Computed properties of InAl2AsSb2 (Cm)

InAl2AsSb2 was built from GaAl2AsSb2 (Cm; itself made from AlSb by substitution) by replacing Ga by In.

Method
We optimised the atoms and lattice with plane-wave PBEsol in our DFT code, keeping the symmetry. We then ran G0W0@LDA (ABINIT) on the result. For comparison we relaxed it with r2SCAN+SOC (our DFT code).

Computing times, on virtual CPUs of a shared Intel Xeon (Granite Rapids) server
Method | k-points | One run
PBEsol (our DFT code) | 7×7×5 | 1.8 min on 1 CPU
r2SCAN+SOC (our DFT code) | 7×7×5 | 2.1 min on 6 CPUs
HSE06@PBE (GPAW) | 4×4×3 | not given
G0W0@LDA (ABINIT) | 3×3×2 | not given
One run is the wall time to compute the 6-atom cell from scratch, at fixed geometry with those k-points, plus any analysis of its bands, orbitals and charges, which differs between methods.

The G0W0@LDA gap is rough, as its k-mesh is coarse. The hardness isn't simulated, but is estimated as 0.151 times the shear modulus, by Teter's empirical rule. In tests on known covalent crystals, that was typically within 20% of the measured hardness, and at times 50% off. It leaves out the hardening of real samples by alloying, dopants and other defects.

Structure
data_InAl2AsSb2
_symmetry_space_group_name_H-M 'Cm'
_symmetry_Int_Tables_number 8
_cell_length_a 14.319
_cell_length_b 4.317
_cell_length_c 6.107
_cell_angle_alpha 90
_cell_angle_beta 114.95
_cell_angle_gamma 90
loop_
_atom_site_label
_atom_site_fract_x
_atom_site_fract_y
_atom_site_fract_z
Al1 0.0108 0 0.9989
Al2 0.6643 0 0.6868
In1 0.3245 0 0.3124
As1 0.1594 0 0.8953
Sb1 0.5085 0 0.2498
Sb2 0.8326 0 0.6068

Stability
At 0 K, PBEsol finds no imaginary vibration at the zone centre.

Properties
Band gap (eV): PBEsol gives 0.54, G0W0@LDA gives 0.98, r2SCAN+SOC gives 0.87
Formation energy (eV/atom): PBEsol gives −0.170, r2SCAN+SOC gives −0.334
Volume per atom (Å³): PBEsol gives 28.52, r2SCAN+SOC gives 28.80
Bulk modulus (GPa): PBEsol gives 54
Vickers hardness estimate (GPa): PBEsol gives 4.3
Harmonic-mean electron mass (m_e): PBEsol gives 0.059, r2SCAN+SOC gives 0.092

In PBEsol the gap is direct; the valence edge is mainly Sb p.